Relaxed structures: ZnS

In ZnS, one S atom in 16 was replaced by N or P. All runs used one cell of 32 atoms, in which the atoms and the lattice relaxed.

N substituting for S in ZnS (F-43m), 1 in 16, relaxed in PBE (VASP):
{"group": "I-43m", "cell": {"a": 10.777}, "sites": [["N", "2a", 0, 0, 0], ["S", "6b", 0, 0, 0.5], ["S", "24g", 0.0015, 0.2462, 0.7538], ["Zn", "8c", 0.106, 0.106, 0.894], ["Zn", "24g", 0.1257, 0.373, 0.627]]}

P substituting for S in ZnS (F-43m), 1 in 16, relaxed in PBE (VASP):
{"group": "I-43m", "cell": {"a": 10.899}, "sites": [["P", "2a", 0, 0, 0], ["S", "6b", 0, 0, 0.5], ["S", "24g", 0.0005, 0.2506, 0.7494], ["Zn", "8c", 0.1228, 0.1228, 0.8772], ["Zn", "24g", 0.1247, 0.1247, 0.3742]]}
